Crystal record: Mg2Hg4Te3Se3 (P1)

Mg2Hg4Te3Se3 was built from MgHg2Te3 (Imm2; itself made from HgTe by substitution) by replacing 50% of the Te by Se in an ordered pattern.

How was it computed?
Structure relaxed by HSE06 in our DFT code. Relaxed separately: r2SCAN (our DFT code) and the machine-learned potential PET-OMat-S.

Computing times, on virtual CPUs of a shared AMD EPYC server
Method | k-points | One run
HSE06 (our DFT code) | 2×2×2 | 70 s on 1 CPU
r2SCAN (our DFT code) | 3×4×4 | 2.1 min on 2 CPUs
LAK (VASP) | 3×4×4 | not given
HLE17 (VASP) | 3×4×4 | not given
DD-RSH-CAM (VASP) | 2×2×2 | not given
PET-OMat-S | n/a | under 1 s on 1 CPU
One run is the wall time to compute the 12-atom cell from scratch, at fixed geometry with those k-points, plus any analysis of its bands, orbitals and charges, which differs between methods. One run of DD-RSH-CAM (VASP) leaves out the run for its permittivity. Semilocal runs correct the energies, forces and stresses of HSE06 (our DFT code) for a coarse k-mesh, and a single run's time leaves them out.

Spin-orbit coupling is left out of the properties listed below, though the crystal holds Hg and Te. The HSE06 k-mesh is coarse, which can put its gap about 0.05 eV off.

Where are the atoms?
The crystal is triclinic (P1). Its primitive cell in extended XYZ format, in Å:
12
Lattice="4.4831 0.0003 -6.3048 4.4839 -0.0006 6.3054 -2.2418 -6.6931 -3.1522" pbc="T T T"
Mg 2.24 -6.676 2.982
Mg 4.487 -0.175 -0.059
Te 2.226 -0.009 1.53
Te 4.5 -6.677 -1.628
Te 2.242 -4.491 -4.67
Se -0.005 -2.179 -1.547
Se 4.492 -2.243 -1.561
Se 2.237 -4.466 1.609
Hg 6.732 -2.282 -3.101
Hg 2.242 -2.196 -3.049
Hg 4.418 -4.394 0.029
Hg 0.058 -4.373 0.012

What does the calculation predict?
Band gap (eV): HSE06 gives 0.84, r2SCAN gives 0.42
Formation energy (eV/atom): HSE06 gives −0.579, r2SCAN gives −0.538, PET-OMat-S gives −0.443
Volume per atom (Å³): HSE06 gives 31.54, r2SCAN gives 31.60, PET-OMat-S gives 32.71
Bulk modulus (GPa): PET-OMat-S gives 38

In HSE06 the gap is direct in this ordered cell. Local-orbital LDA in the program GPAW disagrees on the band gap, giving 0.00 eV. LDA in the program VASP disagrees on the band gap, giving 0.00 eV.

What is known of its stability?
At 0 K, HSE06 finds no imaginary vibration at the zone centre. Its HSE06 energy of mixing from MgHg2Te3 and MgHg2Se3 in the Imm2 structure is +22 meV/atom.